Relaxed structures: MgCd2Sn3O6

In MgCd2Sn3O6, one O atom in 12 (next to 2 Cd and 2 Sn) was replaced by N, P or S. All runs used one cell of 24 atoms, in which the atoms and the lattice relaxed.

MgCd2Sn3O6 (P1), relaxed in r2SCAN+D3(BJ):
24
Lattice="-1.4032 5.4602 5.2935 -1.4038 -5.4601 5.2932 7.2243 -2.7297 0.5987" pbc="T T T"
O 5.578 -1.348 2.257
O 0.188 -1.362 3.533
O 0.188 1.362 3.533
Cd 2.035 0 3.845
Sn 5.817 -2.73 3.987
Cd 0.551 -2.73 5.358
Cd 0.552 2.73 5.358
O 2.322 -6.814 5.622
O 2.322 -4.105 5.621
O 2.322 -1.354 5.622
O 2.322 1.355 5.622
Mg 3.658 -2.73 6.099
Mg 3.658 2.73 6.099
Sn 2.487 -5.46 7.138
Sn 2.488 0 7.138
Sn -1.414 -2.73 7.275
Sn -1.414 2.73 7.275
O 4.174 -4.111 7.551
O 4.174 -1.348 7.551
O 4.174 1.349 7.551
O -1.216 -1.362 8.826
O -1.216 1.362 8.827
Cd 0.632 0 9.138
Sn 4.414 -2.73 9.28

MgCd2Sn3O6 (started in P1), relaxed in rVV10 (doubtful: it relaxed to a cell whose proportions differ from the given one's by over 8%):
{"group": "Cm", "cell": {"a": 14.748, "b": 5.569, "c": 5.562, "beta": 99.81}, "sites": [["Cd", "2a", 0.2938, 0.5, 0.3195], ["Cd", "2a", 0.366, 0, 0.0208], ["Mg", "2a", 0.1433, 0, 0.9235], ["O", "4b", 0.082, 0.2519, 0.6695], ["O", "4b", 0.2411, 0.2509, 0.998], ["O", "4b", 0.4235, 0.2504, 0.3493], ["Sn", "2a", 0.0348, 0, 0.3486], ["Sn", "2a", 0.2038, 0.5, 0.7184], ["Sn", "2a", 0.465, 0, 0.6355]]}

N substituting for O (next to 2 Cd and 2 Sn) in MgCd2Sn3O6 (P1), 1 in 12, spin-polarized, relaxed in r2SCAN+D3(BJ):
24
Lattice="-1.5321 5.3446 5.0773 -1.1662 -5.6522 5.4942 7.284 -3.0155 0.7701" pbc="T T T"
O 5.514 -1.602 2.516
O 0.295 1.099 3.35
O 0.136 -1.579 3.707
Cd 2.053 -0.249 3.892
Sn 5.91 -3.127 4.172
Cd 0.55 2.56 5.201
Cd 0.66 -2.983 5.44
O 2.492 -1.636 5.635
O 2.203 1.097 5.705
O 2.813 -7.121 5.833
O 2.321 -4.414 5.904
Mg 3.607 2.426 6.086
Mg 3.734 -3.077 6.241
Sn 2.536 -0.307 7.174
Sn -1.422 2.517 7.15
Sn 2.719 -5.813 7.371
Sn -1.265 -3.038 7.423
O 4.255 0.98 7.456
O 4.403 -4.519 7.598
O 4.182 -1.741 7.734
O -1.061 1.079 8.618
N -1.164 -1.713 9.001
Cd 0.687 -0.397 9.18
Sn 4.644 -3.282 9.361

N substituting for O (next to 2 Cd and 2 Sn) in MgCd2Sn3O6 (P1), 1 in 12, spin-polarized, relaxed in rVV10 (doubtful: it relaxed to a cell whose proportions differ from the given one's by over 8%):
24
Lattice="-1.5508 5.4658 5.1521 -1.1529 -5.7587 5.5608 7.4227 -3.0926 0.8056" pbc="T T T"
O 5.622 -1.615 2.574
O 0.328 1.108 3.391
O 0.152 -1.628 3.764
Cd 2.094 -0.26 3.956
Sn 6.036 -3.207 4.266
Cd 0.592 2.607 5.269
Cd 0.71 -3.066 5.495
O 2.553 -1.672 5.711
O 2.281 1.136 5.78
O 2.907 -7.265 5.924
O 2.425 -4.496 5.967
Mg 3.68 2.5 6.212
Mg 3.812 -3.117 6.376
Sn -1.436 2.569 7.244
Sn 2.614 -0.303 7.284
Sn 2.822 -5.916 7.483
Sn -1.23 -3.085 7.518
O 4.361 1.044 7.571
O 4.523 -4.568 7.722
O 4.266 -1.731 7.827
O -1.062 1.082 8.726
N -1.14 -1.76 9.135
Cd 0.715 -0.415 9.31
Sn 4.748 -3.397 9.584

P substituting for O (next to 2 Cd and 2 Sn) in MgCd2Sn3O6 (P1), 1 in 12, spin-polarized, relaxed in r2SCAN+D3(BJ):
24
Lattice="-0.866 5.579 5.1409 -1.8128 -5.6977 5.0735 7.3242 -2.2054 0.6915" pbc="T T T"
Sn 3.887 0.313 1.886
O 5.554 -1.331 2.477
O -0.086 -3.886 3.421
O 0.206 -1.144 3.395
Cd 1.99 0.291 3.824
O -0.095 1.521 3.799
Sn 5.807 -2.206 4.348
Cd 1.273 3.204 4.979
Cd 0.484 -2.286 5.339
O 2.138 -6.675 5.407
O 2.843 1.717 5.414
O 2.455 -1.069 5.498
O 1.96 -3.868 5.557
Mg 4.227 3.036 6.043
Mg 3.456 -2.684 6.163
Sn -1.984 -3.404 6.942
Sn 3.027 0.302 6.941
Sn -0.716 3.027 7.033
O 4.772 1.455 7.203
O 3.805 -4.325 7.334
O 4.288 -1.338 7.36
P -0.462 -1.406 7.646
Cd 1.119 0.479 8.863
Sn 4.928 -2.034 9.141

P substituting for O (next to 2 Cd and 2 Sn) in MgCd2Sn3O6 (P1), 1 in 12, spin-polarized, relaxed in rVV10 (doubtful: it relaxed to a cell whose proportions differ from the given one's by over 8%):
24
Lattice="-0.8836 5.6415 5.1233 -1.8608 -5.8694 5.1714 7.5162 -2.2549 0.7233" pbc="T T T"
Sn 3.996 0.297 1.923
O 5.656 -1.42 2.552
O -0.041 -3.963 3.461
O 0.193 -1.165 3.46
O -0.065 1.569 3.8
Cd 2.023 0.247 3.856
Sn 5.971 -2.21 4.5
Cd 1.331 3.253 4.926
Cd 0.527 -2.383 5.39
O 2.235 -6.882 5.503
O 2.589 -1.179 5.511
O 2.86 1.706 5.467
O 2.006 -4.009 5.665
Mg 4.27 3.009 6.113
Mg 3.522 -2.835 6.281
Sn -2.041 -3.611 6.944
Sn 3.122 0.218 6.998
Sn -0.715 3.059 7.025
O 4.913 1.366 7.152
O 3.923 -4.513 7.416
O 4.338 -1.488 7.495
P -0.476 -1.488 7.69
Cd 1.143 0.392 8.922
Sn 5.098 -2.123 9.29

S substituting for O (next to 2 Cd and 2 Sn) in MgCd2Sn3O6 (P1), 1 in 12, relaxed in r2SCAN+D3(BJ):
24
Lattice="-1.071 5.8587 5.6136 -1.6653 -5.3906 4.9751 7.2208 -2.3823 0.5247" pbc="T T T"
O 3.71 -1.123 0.415
Sn 3.915 0.224 1.925
O 5.634 -1.259 2.267
O 0.3 -1.024 3.299
O -0.134 -3.731 3.395
O 0.074 1.665 3.8
Cd 2.067 0.402 3.944
Sn 5.84 -2.222 4.109
Cd 0.441 -2.368 5.205
O 2.167 -3.722 5.4
Cd 0.912 3.216 5.458
O 2.666 1.865 5.627
O 2.148 -0.914 5.745
Mg 3.476 -2.379 6.15
Mg 3.923 3.283 6.395
Sn -1.678 -2.777 6.921
Sn 2.726 0.499 7.176
O 3.905 -3.969 7.33
O 4.231 -0.973 7.418
Sn -1.03 3.398 7.444
O 4.374 1.818 7.692
S -0.786 -0.778 8.297
Sn 4.52 -1.677 9.323
Cd 1.006 0.825 9.263

S substituting for O (next to 2 Cd and 2 Sn) in MgCd2Sn3O6 (P1), 1 in 12, relaxed in rVV10 (doubtful: it relaxed to a cell whose proportions differ from the given one's by over 8%):
24
Lattice="-1.0789 5.9647 5.688 -1.6753 -5.5115 5.0659 7.3524 -2.4388 0.5605" pbc="T T T"
O 3.81 -1.154 0.421
Sn 3.983 0.214 1.971
O 5.738 -1.318 2.332
O 0.32 -1.042 3.367
O -0.108 -3.811 3.451
O 0.093 1.706 3.864
Cd 2.105 0.407 4.022
Sn 5.954 -2.266 4.231
Cd 0.477 -2.422 5.278
O 2.218 -3.807 5.512
Cd 0.957 3.28 5.52
O 2.727 1.897 5.727
O 2.227 -0.959 5.825
Mg 3.533 -2.457 6.295
Mg 3.994 3.321 6.534
Sn -1.683 -2.858 7.019
Sn 2.792 0.481 7.305
O 4.001 -4.078 7.453
Sn -1.017 3.465 7.547
O 4.303 -1.052 7.558
O 4.473 1.82 7.807
S -0.774 -0.809 8.431
Cd 1.03 0.827 9.416
Sn 4.624 -1.738 9.509
